Computed properties of Hf3TiRu2 (Amm2)

Hf3TiRu2 was built from Nb2Ru (I4/mmm) by replacing Nb by Hf, then replacing 25% of the Hf by Ti in an ordered pattern.

The geometry is from r2SCAN (VASP, 450 eV cutoff) under symmetry constraints. Values from PBEsol (VASP) and the machine-learned potential MACE-MPA-0 follow a separate relaxation.

Computing times, on virtual CPUs of a shared Intel Xeon server
Method | k-points | One run
r2SCAN (VASP) | 8×8×8 | not given
r2SCAN (GPAW) | 8×8×8 | 3.2 min on 8 CPUs
PBEsol (VASP) | 8×8×8 | not given
MS0 (VASP) | 8×8×8 | not given
MACE-MPA-0 | n/a | under 1 s on 1 CPU
One run is the wall time to compute the 6-atom cell from scratch, at fixed geometry with those k-points, plus any analysis of its bands, orbitals and charges, which differs between methods.

The density of states is a broadened average over interpolated bands, and can be 20% or more from the value at the Fermi level itself. The k-mesh alone can make changes of about 3% in the density of states, so its trend here is hardly resolved.

The crystal is orthorhombic, Amm2 (No. 38), with a = 4.534 Å, b = 4.533 Å, c = 10.283 Å. Its sites are Ti 2b (1/2, 0, 0.1526); Hf 2a (0, 0, 0.6510), 2a (0, 0, 0.3448), 2b (1/2, 0, 0.8468); Ru 2a (0, 0, 0.0018), 2b (1/2, 0, 0.5029).

Formation energy (eV/atom): r2SCAN gives −0.519, PBEsol gives −0.461, MACE-MPA-0 gives −0.473
Volume per atom (Å³): r2SCAN gives 17.61, PBEsol gives 17.15, MACE-MPA-0 gives 17.82
Bulk modulus (GPa): MACE-MPA-0 gives 156
Density of states within 0.4 eV of E_F (states/eV per atom): r2SCAN gives 0.93, PBEsol gives 0.97

It has no band gap in r2SCAN.

At 0 K, MACE-MPA-0 finds no imaginary vibration in a supercell of 48 atoms. Its r2SCAN energy of mixing from Hf2Ru and Ti2Ru in the I4/mmm structure is +21 meV/atom.